Relaxed structures: RbHgBiBr6

Films of RbHgBiBr6 with (11-20) faces were cut to different thicknesses. Each has the bulk's composition, and bare surfaces. The in-plane lattice was held at the bulk's, and all atoms relaxed.

RbHgBiBr6 (P312), relaxed in HSE06:
{"group": "P312", "cell": {"a": 7.4, "c": 7.626}, "sites": [["Bi", "1d", "1/3", "2/3", 0.5], ["Br", "6l", 0.3754, 0.0046, 0.7151], ["Hg", "1f", "2/3", "1/3", 0.5], ["Rb", "1a", 0, 0, 0]]}

The (11-20) surface of RbHgBiBr6 (P312), 3.7 Å film, relaxed in r2SCAN:
9
Lattice="7.5028 0 0 0 12.7763 0 0 0 15.8072" pbc="T T F"
Br 2.914 12.676 6.123
Br 5.887 9.615 6.857
Br 5.685 3.558 6.974
Bi 3.751 1.814 7.904
Rb 0 6.481 7.904
Hg 3.751 10.278 7.904
Br 1.818 3.558 8.833
Br 1.616 9.615 8.95
Br 4.589 12.676 9.684

The (11-20) surface of RbHgBiBr6 (P312), 3.7 Å film, relaxed in PBEsol:
9
Lattice="7.4313 0 0 0 12.6769 0 0 0 15.8072" pbc="T T F"
Br 2.952 12.544 6.114
Br 5.85 9.509 6.916
Br 5.665 3.528 7.045
Bi 3.716 1.803 7.904
Rb 0 6.489 7.904
Hg 3.716 10.271 7.904
Br 1.766 3.528 8.762
Br 1.581 9.509 8.891
Br 4.479 12.544 9.693

The (11-20) surface of RbHgBiBr6 (P312), 3.7 Å film, relaxed in HSE06:
9
Lattice="7.6312 0 0 0 12.8148 0 0 0 15.8072" pbc="T T F"
Br 3.016 12.764 6.114
Br 5.981 9.655 6.923
Br 5.766 3.57 6.971
Bi 3.816 1.842 7.904
Rb 0 6.405 7.904
Hg 3.816 10.257 7.904
Br 1.865 3.57 8.836
Br 1.65 9.655 8.884
Br 4.615 12.764 9.693

The (11-20) surface of RbHgBiBr6 (P312), 11.0 Å film, relaxed in r2SCAN:
27
Lattice="7.5028 0 0 0 12.7763 0 0 0 23.1248" pbc="T T F"
Br 4.652 9.262 5.94
Br 6.155 4.084 6.623
Br 6.377 0.077 7.036
Hg 3.892 10.661 7.843
Bi 4.858 2.099 7.895
Rb 6.781 7.337 7.854
Br 2.799 12.663 8.934
Br 2.196 8.567 9.159
Br 2.591 3.748 9.342
Br 5.67 9.968 10.029
Br 6.181 2.365 10.179
Br 5.524 6.266 10.774
Hg 3.751 4.098 11.562
Bi 3.751 8.302 11.562
Rb 0 12.275 11.562
Br 1.978 6.266 12.351
Br 1.321 2.365 12.946
Br 1.833 9.968 13.096
Br 4.912 3.748 13.782
Br 5.307 8.567 13.966
Br 4.704 12.663 14.191
Bi 2.644 2.099 15.23
Rb 0.722 7.337 15.271
Hg 3.611 10.661 15.282
Br 1.126 0.077 16.089
Br 1.348 4.084 16.502
Br 2.851 9.262 17.185

The (11-20) surface of RbHgBiBr6 (P312), 11.0 Å film, relaxed in PBEsol:
27
Lattice="7.4313 0 0 0 12.6769 0 0 0 23.1248" pbc="T T F"
Br 4.648 9.15 5.991
Br 6.145 4.03 6.673
Br 6.356 0.009 7.197
Rb 6.723 7.239 7.9
Hg 3.924 10.585 7.871
Bi 4.834 2.071 7.982
Br 2.786 12.598 8.885
Br 2.153 8.605 9.191
Br 2.596 3.701 9.33
Br 5.64 9.87 10.037
Br 6.119 2.377 10.285
Br 5.494 6.22 10.826
Hg 3.716 4.116 11.562
Bi 3.716 8.273 11.562
Rb 0 12.18 11.562
Br 1.937 6.22 12.298
Br 1.312 2.377 12.84
Br 1.791 9.87 13.087
Br 4.835 3.701 13.795
Br 5.278 8.605 13.934
Br 4.645 12.598 14.24
Bi 2.597 2.071 15.143
Rb 0.708 7.239 15.225
Hg 3.507 10.585 15.254
Br 1.075 0.009 15.928
Br 1.287 4.03 16.452
Br 2.783 9.15 17.134

The (11-20) surface of RbHgBiBr6 (P312), 11.0 Å film, relaxed in HSE06:
27
Lattice="7.6312 0 0 0 12.8148 0 0 0 23.1248" pbc="T T F"
Br 4.754 9.183 5.933
Br 6.216 4.137 6.521
Br 6.467 0.17 6.805
Bi 4.981 2.12 7.781
Hg 3.926 10.626 7.763
Rb 6.94 7.348 7.881
Br 2.855 12.696 8.692
Br 2.232 8.627 9.177
Br 2.682 3.713 9.368
Br 6.336 2.334 10.036
Br 5.699 10.048 10
Br 5.56 6.326 10.773
Hg 3.816 4.097 11.562
Bi 3.816 8.364 11.562
Rb 0 12.291 11.562
Br 2.072 6.326 12.352
Br 1.295 2.334 13.088
Br 1.932 10.048 13.125
Br 4.949 3.713 13.757
Br 5.4 8.627 13.948
Br 4.776 12.696 14.432
Rb 0.691 7.348 15.244
Bi 2.65 2.12 15.344
Hg 3.705 10.626 15.362
Br 1.164 0.17 16.32
Br 1.415 4.137 16.604
Br 2.878 9.183 17.192

The (11-20) surface of RbHgBiBr6 (P312), 14.6 Å film, relaxed in r2SCAN:
36
Lattice="7.5028 0 0 0 12.7763 0 0 0 26.7837" pbc="T T F"
Br 6.516 3.791 6.203
Br 5.314 8.654 7.406
Br 6.591 12.675 7.488
Bi 5.079 2.177 7.774
Br 2.793 0.001 8.23
Hg 4.24 10.699 8.272
Br 2.99 4.207 8.616
Rb 7.497 6.088 8.725
Br 1.635 9.094 9.431
Br 6.379 2.798 10.019
Rb 0.403 12.435 10.866
Br 4.673 10.834 11.145
Br 5.18 6.5 11.247
Hg 3.606 4.458 11.313
Bi 2.946 8.605 11.813
Br 1.43 6.167 12.138
Br 2.979 2.176 12.284
Br 1.097 10.013 13.171
Br 6.406 3.625 13.613
Br 4.523 8.564 14.5
Br 6.073 12.555 14.646
Bi 4.557 2.217 14.97
Br 2.323 0.112 15.536
Hg 3.897 10.846 15.47
Br 2.829 4.446 15.639
Rb 7.1 6.047 15.917
Br 1.124 9.186 16.765
Br 5.868 2.706 17.353
Rb 0.006 12.476 18.059
Br 4.513 10.595 18.168
Hg 3.263 4.311 18.512
Br 4.71 6.389 18.554
Bi 2.423 8.565 19.01
Br 0.911 6.287 19.296
Br 2.188 2.266 19.377
Br 0.987 10.179 20.581

The (11-20) surface of RbHgBiBr6 (P312), 14.6 Å film, relaxed in PBEsol:
36
Lattice="7.4313 0 0 0 12.6769 0 0 0 26.7837" pbc="T T F"
Br 6.17 3.824 6.399
Br 5.406 8.492 7.256
Br 6.568 12.59 7.51
Br 2.766 12.502 7.756
Bi 4.902 2.066 7.952
Hg 4.373 10.553 8.135
Br 2.631 3.796 8.832
Rb 0.02 6.067 8.752
Br 1.693 9.056 9.29
Br 6.134 2.671 10.247
Rb 0.704 12.416 10.589
Br 4.688 10.853 10.892
Br 5.052 6.408 11.11
Hg 3.422 4.443 11.38
Bi 2.988 8.631 11.681
Br 1.387 6.282 12.117
Br 2.75 2.289 12.57
Br 1.255 10.17 13.045
Br 6.176 3.832 13.739
Br 4.682 8.628 14.214
Br 6.044 12.621 14.667
Bi 4.444 2.292 15.102
Hg 4.009 10.782 15.403
Br 2.38 0.069 15.673
Br 2.743 4.515 15.891
Rb 6.727 6.078 16.195
Br 1.297 9.009 16.536
Br 5.738 2.717 17.494
Br 4.8 10.134 17.951
Rb 7.412 12.405 18.032
Hg 3.059 4.214 18.649
Bi 2.529 8.405 18.831
Br 4.665 6.163 19.028
Br 0.864 6.251 19.273
Br 2.025 2.153 19.528
Br 1.262 10.163 20.385
